Relaxed structures: LiTi3O4

Hydrostatic pressure was applied to LiTi3O4. The atoms and the lattice relaxed at each pressure.

LiTi3O4 (Cmmm), unstable to distortion according to a learned potential, relaxed in r2SCAN:
{"group": "Cmmm", "cell": {"a": 5.976, "b": 8.235, "c": 2.955}, "sites": [["Li", "2c", 0, 0.5, 0.5], ["O", "4g", 0.2452, 0.5, 0], ["O", "4j", 0, 0.2613, 0.5], ["Ti", "2d", 0, 0, 0.5], ["Ti", "4e", 0.25, 0.25, 0]]}

LiTi3O4 (Cmmm), unstable to distortion according to a learned potential, relaxed in PBE:
{"group": "Cmmm", "cell": {"a": 6.037, "b": 8.284, "c": 2.964}, "sites": [["Li", "2c", 0, 0.5, 0.5], ["O", "4g", 0.2448, 0.5, 0], ["O", "4j", 0, 0.2613, 0.5], ["Ti", "2d", 0, 0, 0.5], ["Ti", "4e", 0.25, 0.25, 0]]}

LiTi3O4 (Cmmm), at 5 GPa, relaxed in r2SCAN:
{"group": "Cmmm", "cell": {"a": 5.933, "b": 8.179, "c": 2.929}, "sites": [["Li", "2c", 0, 0.5, 0.5], ["O", "4g", 0.2431, 0.5, 0], ["O", "4j", 0, 0.2618, 0.5], ["Ti", "2d", 0, 0, 0.5], ["Ti", "4e", 0.25, 0.25, 0]]}

LiTi3O4 (Cmmm), at 5 GPa, relaxed in PBE:
{"group": "Cmmm", "cell": {"a": 5.989, "b": 8.223, "c": 2.936}, "sites": [["Li", "2c", 0, 0.5, 0.5], ["O", "4g", 0.2426, 0.5, 0], ["O", "4j", 0, 0.2618, 0.5], ["Ti", "2d", 0, 0, 0.5], ["Ti", "4e", 0.25, 0.25, 0]]}

LiTi3O4 (Cmmm), at 10 GPa, relaxed in r2SCAN:
{"group": "Cmmm", "cell": {"a": 5.896, "b": 8.127, "c": 2.905}, "sites": [["Li", "2c", 0, 0.5, 0.5], ["O", "4g", 0.2412, 0.5, 0], ["O", "4j", 0, 0.2623, 0.5], ["Ti", "2d", 0, 0, 0.5], ["Ti", "4e", 0.25, 0.25, 0]]}

LiTi3O4 (Cmmm), at 10 GPa, relaxed in PBE:
{"group": "Cmmm", "cell": {"a": 5.949, "b": 8.168, "c": 2.91}, "sites": [["Li", "2c", 0, 0.5, 0.5], ["O", "4g", 0.2408, 0.5, 0], ["O", "4j", 0, 0.2623, 0.5], ["Ti", "2d", 0, 0, 0.5], ["Ti", "4e", 0.25, 0.25, 0]]}

LiTi3O4 (Cmmm), at 15 GPa, relaxed in r2SCAN:
{"group": "Cmmm", "cell": {"a": 5.864, "b": 8.079, "c": 2.882}, "sites": [["Li", "2c", 0, 0.5, 0.5], ["O", "4g", 0.2395, 0.5, 0], ["O", "4j", 0, 0.2627, 0.5], ["Ti", "2d", 0, 0, 0.5], ["Ti", "4e", 0.25, 0.25, 0]]}

LiTi3O4 (Cmmm), at 15 GPa, relaxed in PBE:
{"group": "Cmmm", "cell": {"a": 5.913, "b": 8.118, "c": 2.886}, "sites": [["Li", "2c", 0, 0.5, 0.5], ["O", "4g", 0.2391, 0.5, 0], ["O", "4j", 0, 0.2627, 0.5], ["Ti", "2d", 0, 0, 0.5], ["Ti", "4e", 0.25, 0.25, 0]]}

LiTi3O4 (Cmmm), at 20 GPa, relaxed in r2SCAN:
{"group": "Cmmm", "cell": {"a": 5.835, "b": 8.035, "c": 2.861}, "sites": [["Li", "2c", 0, 0.5, 0.5], ["O", "4g", 0.238, 0.5, 0], ["O", "4j", 0, 0.2631, 0.5], ["Ti", "2d", 0, 0, 0.5], ["Ti", "4e", 0.25, 0.25, 0]]}
